Relaxed structures: FeIr3

The amount of Pt in FeIr3 was varied, by putting it in place of one Ir atom in cells of 32, 16 and 8 atoms. In each cell the atoms and the lattice relaxed.

FeIr3 (Pm-3m), spin-polarized, relaxed in PBEsol (our DFT code):
{"group": "Pm-3m", "cell": {"a": 3.746}, "sites": [["Fe", "1a", 0, 0, 0], ["Ir", "3c", 0, 0.5, 0.5]]}

FeIr3 (Pm-3m), spin-polarized, relaxed in OFR2 (VASP) (doubtful):
{"group": "Pm-3m", "cell": {"a": 3.793}, "sites": [["Fe", "1a", 0, 0, 0], ["Ir", "3c", 0, 0.5, 0.5]]}

Pt substituting for Ir in FeIr3 (Pm-3m), 4.17% Pt, spin-polarized, relaxed in PBEsol (our DFT code) (doubtful):
{"group": "P4/mmm", "cell": {"a": 7.548, "c": 7.532}, "sites": [["Fe", "4j", 0.2522, 0.2522, 0], ["Fe", "4k", 0.2502, 0.2502, 0.5], ["Ir", "1b", 0, 0, 0.5], ["Ir", "1c", 0.5, 0.5, 0], ["Ir", "1d", 0.5, 0.5, 0.5], ["Ir", "2e", 0, 0.5, 0.5], ["Ir", "2f", 0, 0.5, 0], ["Ir", "8s", 0, 0.251, 0.2519], ["Ir", "8t", 0.2502, 0.5, 0.2496], ["Pt", "1a", 0, 0, 0]]}

Pt substituting for Ir in FeIr3 (Pm-3m), 4.17% Pt, spin-polarized, relaxed in r2SCAN (our DFT code) (doubtful):
{"group": "P4/mmm", "cell": {"a": 7.628, "c": 7.631}, "sites": [["Fe", "4j", 0.2513, 0.2513, 0], ["Fe", "4k", 0.2499, 0.2499, 0.5], ["Ir", "1b", 0, 0, 0.5], ["Ir", "1c", 0.5, 0.5, 0], ["Ir", "1d", 0.5, 0.5, 0.5], ["Ir", "2e", 0, 0.5, 0.5], ["Ir", "2f", 0, 0.5, 0], ["Ir", "8s", 0, 0.251, 0.2518], ["Ir", "8t", 0.2502, 0.5, 0.2496], ["Pt", "1a", 0, 0, 0]]}

Pt substituting for Ir in FeIr3 (Pm-3m), 8.33% Pt, spin-polarized, relaxed in PBEsol (our DFT code):
{"group": "I4/mmm", "cell": {"a": 7.572, "c": 7.558}, "sites": [["Fe", "8h", 0.2483, 0.2483, 0.5], ["Ir", "2b", 0, 0, 0.5], ["Ir", "4c", 0, 0.5, 0], ["Ir", "16n", 0, 0.2508, 0.2524], ["Pt", "2a", 0, 0, 0]]}

Pt substituting for Ir in FeIr3 (Pm-3m), 8.33% Pt, spin-polarized, relaxed in r2SCAN (our DFT code) (doubtful):
{"group": "I4/mmm", "cell": {"a": 7.634, "c": 7.639}, "sites": [["Fe", "8h", 0.2487, 0.2487, 0], ["Ir", "2a", 0, 0, 0], ["Ir", "4c", 0, 0.5, 0], ["Ir", "16n", 0, 0.2508, 0.2478], ["Pt", "2b", 0, 0, 0.5]]}

Pt substituting for Ir in FeIr3 (Pm-3m), 16.7% Pt, spin-polarized, relaxed in PBEsol (our DFT code):
{"group": "I4/mmm", "cell": {"a": 5.365, "c": 7.571}, "sites": [["Fe", "4c", 0, 0.5, 0], ["Ir", "2a", 0, 0, 0], ["Ir", "8f", 0.25, 0.25, 0.25], ["Pt", "2b", 0, 0, 0.5]]}

Pt substituting for Ir in FeIr3 (Pm-3m), 16.7% Pt, spin-polarized, relaxed in r2SCAN (our DFT code):
{"group": "I4/mmm", "cell": {"a": 5.41, "c": 7.636}, "sites": [["Fe", "4c", 0, 0.5, 0], ["Ir", "2a", 0, 0, 0], ["Ir", "8f", 0.25, 0.25, 0.25], ["Pt", "2b", 0, 0, 0.5]]}

Pt substituting for Ir in FeIr3 (Pm-3m), 16.7% Pt, spin-polarized, relaxed in OFR2 (VASP):
{"group": "I4/mmm", "cell": {"a": 5.384, "c": 7.594}, "sites": [["Fe", "4c", 0, 0.5, 0], ["Ir", "2a", 0, 0, 0], ["Ir", "8f", 0.25, 0.25, 0.25], ["Pt", "2b", 0, 0, 0.5]]}

Pt substituting for Ir in FeIr3 (Pm-3m), 16.7% Pt, spin-polarized, relaxed in HSE06 (our DFT code) (doubtful):
{"group": "I4/mmm", "cell": {"a": 5.415, "c": 7.618}, "sites": [["Fe", "4c", 0, 0.5, 0], ["Ir", "2a", 0, 0, 0], ["Ir", "8f", 0.25, 0.25, 0.25], ["Pt", "2b", 0, 0, 0.5]]}
